Orthorhombic GaAl2As3 from first principles

GaAl2As3 was derived from GaAl2P3 (C2221; itself made from AlP by substitution) by replacing P by As.

How was it computed?
The geometry is from r2SCAN (our DFT code, 500 eV cutoff) under symmetry constraints. Single-point runs followed with G0W0@r2SCAN (VASP).

Computing times, on virtual CPUs of a shared AMD EPYC server
Method | k-points | One run
r2SCAN (our DFT code) | 5×5×5 | 2.2 min on 1 CPU
mBJ (VASP) | 5×5×5 | not given
mTASK (VASP) | 5×5×5 | not given
HSE06 (our DFT code) | 3×3×3 | 55 s on 2 CPUs
DD-r2SCANH+SOC (our DFT code) | 3×3×3 | 2.4 min on 8 CPUs
G0W0@r2SCAN (VASP) | 3×3×3 | not given
evGW0@r2SCAN (VASP) | 2×2×2 | not given
One run is the wall time to compute the 12-atom cell from scratch, at fixed geometry with those k-points, plus any analysis of its bands, orbitals and charges, which differs between methods. One run of DD-r2SCANH+SOC (our DFT code) leaves out the run for its permittivity.

The G0W0@r2SCAN gap is rough, as its basis and k-mesh aren't fully converged. For the thermal conductivity, force constants were fitted to randomly displaced supercells, with k-meshes of their own, for the phonons' Boltzmann equation with three-phonon, four-phonon and isotope scattering. The crystal is perfect, ordered and at its 0 K volume, and conduction and scattering by electrons are left out. With r2SCAN or PBEsol, half of about 90 measured crystals came within a fifth and nine in ten within a factor of 2, not counting the softest and most anharmonic, for which no value is given. A random alloy can conduct several times less than an ordered one, and tens of times less if its masses differ widely. A learned potential lacks long-range dipole forces, and is typically 10 to 25% from DFT.

What does the calculation predict?
Band gap (eV): r2SCAN gives 1.80, G0W0@r2SCAN gives 2.05
Formation energy (eV/atom): r2SCAN gives −0.573
Volume per atom (Å³): r2SCAN gives 22.85
Mean lattice thermal conductivity at 300 K (W/(m K)): r2SCAN gives 38.4

In r2SCAN the gap is direct; the valence edge is mainly As p; the conduction edge is mainly Al p, As s and Ga p. The self-consistent evGW0@r2SCAN in the program VASP gives a band gap of 1.89 eV. PBEsol+D3(BJ) in the program VASP disagrees on the formation energy, giving −0.330 eV/atom. PBEsol in our DFT code disagrees on the formation energy, giving −0.395 eV/atom.

What has been measured?
The measured band gap is 2.101 eV at 2 K (Purón et al., 1999; on samples of about this composition whose sites are disordered), while G0W0@r2SCAN gives 2.05 eV.

What is known of its stability?
At 0 K, r2SCAN finds no imaginary vibration at the zone centre.

Where are the atoms?
The crystal is orthorhombic (C2221). Its primitive cell in extended XYZ format, in Å:
12
Lattice="2.837 -8.5131 0 2.837 8.5131 0 0 0 5.676" pbc="T T T"
Al 2.837 -1.421 4.257
Al 2.837 1.421 1.419
Al 2.837 -4.258 1.419
Al 2.837 4.258 4.257
As 1.422 0 0
As 4.252 0 2.838
As 4.255 2.839 5.675
As 1.419 2.839 2.839
As 4.255 -2.839 0.001
As 1.419 -2.839 2.837
Ga 2.837 7.098 1.419
Ga 2.837 -7.098 4.257